Relaxed structures: Cs2Sr2STe2

In Cs2Sr2STe2, a fraction x of the Cs atoms was replaced by K. Every composition used one cell of 7 atoms with 2 of these sites, and the atoms and the lattice relaxed.

Cs2Sr2STe2 (C2/m), relaxed in BEEF-vdW (VASP):
{"group": "C2/m", "cell": {"a": 16.816, "b": 5.256, "c": 9.103, "beta": 121.59}, "sites": [["Cs", "4i", 0.0499, 0.5, 0.3173], ["S", "2a", 0, 0, 0], ["Sr", "4i", 0.1859, 0, 0.087], ["Te", "4i", 0.1862, 0, 0.7222]]}

Cs2Sr2STe2 (C2/m), relaxed in LDA (SIESTA):
{"group": "C2/m", "cell": {"a": 16.288, "b": 4.988, "c": 8.225, "beta": 120.13}, "sites": [["Cs", "4i", 0.0277, 0.5, 0.306], ["S", "2a", 0, 0, 0], ["Sr", "4i", 0.1906, 0, 0.1166], ["Te", "4i", 0.1739, 0, 0.706]]}

CsKSr2STe2 (Cm), relaxed in PBEsol (GPAW):
{"group": "Cm", "cell": {"a": 16.218, "b": 5.202, "c": 6.959, "beta": 112.76}, "sites": [["Cs", "2a", 0.4757, 0, 0.273], ["K", "2a", 0.0519, 0.5, 0.8054], ["S", "2a", 0.497, 0.5, 0.9782], ["Sr", "2a", 0.1839, 0, 0.2058], ["Sr", "2a", 0.3091, 0.5, 0.7761], ["Te", "2a", 0.18, 0, 0.6825], ["Te", "2a", 0.3025, 0.5, 0.2791]]}

CsKSr2STe2 (Cm), relaxed in BEEF-vdW (VASP):
{"group": "Cm", "cell": {"a": 16.587, "b": 5.329, "c": 7.415, "beta": 114.44}, "sites": [["Cs", "2a", 0.4714, 0, 0.2669], ["K", "2a", 0.0572, 0.5, 0.8104], ["S", "2a", 0.4974, 0.5, 0.9769], ["Sr", "2a", 0.1823, 0, 0.2256], ["Sr", "2a", 0.3105, 0.5, 0.7594], ["Te", "2a", 0.1832, 0, 0.6801], ["Te", "2a", 0.298, 0.5, 0.2808]]}

CsKSr2STe2 (Cm), relaxed in HSE06 (VASP):
{"group": "Cm", "cell": {"a": 16.455, "b": 5.293, "c": 7.097, "beta": 112.44}, "sites": [["Cs", "2a", 0.4694, 0, 0.2688], ["K", "2a", 0.0593, 0.5, 0.813], ["S", "2a", 0.4972, 0.5, 0.9778], ["Sr", "2a", 0.1814, 0, 0.211], ["Sr", "2a", 0.3112, 0.5, 0.7702], ["Te", "2a", 0.185, 0, 0.6865], ["Te", "2a", 0.2965, 0.5, 0.2728]]}

K2Sr2STe2 (Immm), relaxed in PBEsol (GPAW):
{"group": "Immm", "cell": {"a": 4.833, "b": 6.97, "c": 14.668}, "sites": [["K", "4h", 0, 0.2248, 0.5], ["S", "2a", 0, 0, 0], ["Sr", "4i", 0, 0, 0.1918], ["Te", "4j", 0, 0.5, 0.166]]}

K2Sr2STe2 (Immm), relaxed in BEEF-vdW (VASP):
{"group": "Immm", "cell": {"a": 4.969, "b": 7.253, "c": 14.904}, "sites": [["K", "4h", 0, 0.2256, 0.5], ["S", "2a", 0, 0, 0], ["Sr", "4i", 0, 0, 0.1915], ["Te", "4j", 0, 0.5, 0.169]]}

K2Sr2STe2 (Immm), relaxed in HSE06 (VASP):
{"group": "Immm", "cell": {"a": 4.914, "b": 7.103, "c": 14.853}, "sites": [["K", "4h", 0, 0.2255, 0.5], ["S", "2a", 0, 0, 0], ["Sr", "4i", 0, 0, 0.1911], ["Te", "4j", 0, 0.5, 0.1691]]}
